Computed properties of ScAuPdIn (I-4m2)

This crystal was derived from ScRhPdIn (I-4m2) by replacing Rh by Au.

How was it computed?
The DFT code relaxed the cell in r2SCAN, with the DFT code's soft PAW datasets, plane waves to 500 eV, Gaussian smearing of 0.1 eV. A copy was also relaxed with the hybrid HSE06.

Computing times, on virtual CPUs of a shared AMD EPYC server
Method | k-points | One run
r2SCAN | 11×11×11 | 56 s on 1 CPU
r2SCAN+SOC | 11×11×11 | 2 min on 1 CPU
HSE06 | 9×9×9 | 47 s on 6 CPUs
One run is the wall time to compute the 4-atom cell from scratch, at fixed geometry with those k-points, plus any analysis of its bands, orbitals and charges, which differs between methods.

To within 0.02 Å, the relaxed crystal has the higher symmetry F-43m. In a test of crystals so near a higher symmetry, about one in twenty had stopped over 1 meV per atom short of its minimum. The plasma energy is the unscreened one, from the bands' slopes on the Fermi surface, which was sampled on a fine grid of its own, and not on the k-mesh. It is not the plasmon's energy, which is shifted by transitions between bands. Among metals that have been measured, Drude fits to optical data mostly come within 10% of such values for simple and noble metals. They are up to about 40% lower for transition metals and their compounds, and lower still for strongly correlated ones. The mean over directions is a root mean square. Spin-orbit coupling can matter with Au: in tests on metals with 5d elements, it lowered the plasma energy by 5% typically and 17% at most. The product ρλ of resistivity and mean free path follows from the Fermi surface alone, which was sampled on a fine grid of its own, and not on the k-mesh. It assumes one mean free path λ for all electrons, and gives neither ρ nor λ by itself. The smaller it is, the less resistivity a thin film's or wire's surfaces add. As a guide to real films it is rough: among metals that have been measured, fits to resistivity against thickness match it for some, and are larger for most, at times tenfold. The mean over directions is a harmonic one. Spin-orbit coupling can matter with Au: in tests on W and Pt, it raised ρλ by 10 to 25%. HSE06 tends to make a metal's bands too wide and its moments too large, so a GGA is often nearer to measurement.

Where are the atoms?
data_ScAuPdIn
_symmetry_space_group_name_H-M 'I-4m2'
_symmetry_Int_Tables_number 119
_cell_length_a 4.691
_cell_length_b 4.691
_cell_length_c 6.632
_cell_angle_alpha 90
_cell_angle_beta 90
_cell_angle_gamma 90
loop_
_atom_site_label
_atom_site_fract_x
_atom_site_fract_y
_atom_site_fract_z
Sc1 0 0 0
Au1 0.5 0 0.25
Pd1 0 0.5 0.25
In1 0 0 0.5

What does the calculation predict?
Property | Method and value
Formation energy (eV/atom) | r2SCAN gives −0.786, HSE06 gives −0.850
Volume per atom (Å³) | r2SCAN gives 18.24, HSE06 gives 18.33
Drude plasma energy (mean over directions), in eV | r2SCAN gives 5.62
Resistivity times mean free path, ρλ (mean over directions), in 10⁻¹⁶ Ω m² | r2SCAN gives 11.1

It has no band gap in r2SCAN, and the states at the Fermi level are mainly Sc d and In p. It has none in HSE06 either. The machine-learned potential MACE-MPA-0 has no result, as it relaxes the parent to another structure.

What has been measured?
A sample of this composition has been made, with a cell that fits Fm-3m (Kautzsch et al., 2019).

What is known of its stability?
At 0 K, HSE06 finds no imaginary vibration at the zone centre.